Relaxed structures: Cs2AgInCl6

In Cs2AgInCl6, a fraction x of the Cs atoms was replaced by K. Every composition used one cell of 10 atoms with 2 of these sites, and the atoms and the lattice relaxed.

Cs2AgInCl6 (Fm-3m), relaxed in LDA (SIESTA):
{"group": "Fm-3m", "cell": {"a": 10.256}, "sites": [["Ag", "4b", 0, 0, 0.5], ["Cl", "24e", 0, 0, 0.2456], ["Cs", "8c", 0.25, 0.25, 0.25], ["In", "4a", 0, 0, 0]]}

CsKAgInCl6 (F-43m), unstable to distortion according to a learned potential, relaxed in LDA (SIESTA):
{"group": "F-43m", "cell": {"a": 10.207}, "sites": [["Ag", "4b", 0, 0, 0.5], ["Cl", "24f", 0, 0, 0.246], ["Cs", "4d", 0.25, 0.25, 0.75], ["In", "4a", 0, 0, 0], ["K", "4c", 0.25, 0.25, 0.25]]}

K2AgInCl6 (Fm-3m), unstable to distortion according to a learned potential, relaxed in LDA (SIESTA):
{"group": "Fm-3m", "cell": {"a": 10.153}, "sites": [["Ag", "4b", 0, 0, 0.5], ["Cl", "24e", 0, 0, 0.2464], ["In", "4a", 0, 0, 0], ["K", "8c", 0.25, 0.25, 0.25]]}
